Cs2AgAlH6 (Fm-3m)

This crystal was derived from Cs2NaAlH6 (Fm-3m) by replacing Na by Ag.

Quantum ESPRESSO relaxed the cell in PBEsol, with GBRV 1.5 ultrasoft PBEsol pseudopotentials, cutoffs of 50 Ry for the orbitals and 400 Ry for the density, and Gaussian smearing of 0.1 eV. A copy was also relaxed with the machine-learned potential SevenNet-l3i5, revTPSS (VASP) and revPBE (GPAW).

Computing times, on virtual CPUs of a shared server
Method | k-points | One run
PBEsol (Quantum ESPRESSO) | 7×7×7 | 2.1 min on 2 CPUs
revPBE (GPAW) | 7×7×7 | not given
revTPSS (VASP) | 7×7×7 | not given
SevenNet-l3i5 | n/a | 1.3 s on 1 CPU
One run is the wall time to compute the 10-atom cell from scratch, at fixed geometry with those k-points, plus any analysis of its bands, orbitals and charges, which differs between methods.

A machine-learned potential finds that this structure, once disturbed, distorts and gains at least 65 meV per atom. The density of states is a broadened average over interpolated bands, and can be 20% or more from the value at the Fermi level itself.

data_Cs2AgAlH6
_symmetry_space_group_name_H-M 'Fm-3m'
_symmetry_Int_Tables_number 225
_cell_length_a 8.243
_cell_length_b 8.243
_cell_length_c 8.243
_cell_angle_alpha 90
_cell_angle_beta 90
_cell_angle_gamma 90
loop_
_atom_site_label
_atom_site_fract_x
_atom_site_fract_y
_atom_site_fract_z
H1 0 0 0.2234
Ag1 0 0 0.5
Al1 0 0 0
Cs1 0.25 0.25 0.25

Property | PBEsol | SevenNet-l3i5 | revTPSS | revPBE
Band gap (eV) | 0.00 | n/a | 0.33 | 0.00
Formation energy (eV/atom) | −0.115 | −0.025 | −0.096 | 0.034
Volume per atom (Å³) | 14.00 | 15.61 | 14.51 | 16.07
Density of states at E_F (states/eV per atom) | 0.04 | n/a | n/a | 0.02
Highest phonon at Γ (cm⁻¹) | 1164 | 1357 | n/a | n/a

It has no band gap in PBEsol.

At 0 K, PBEsol finds it unstable against strain.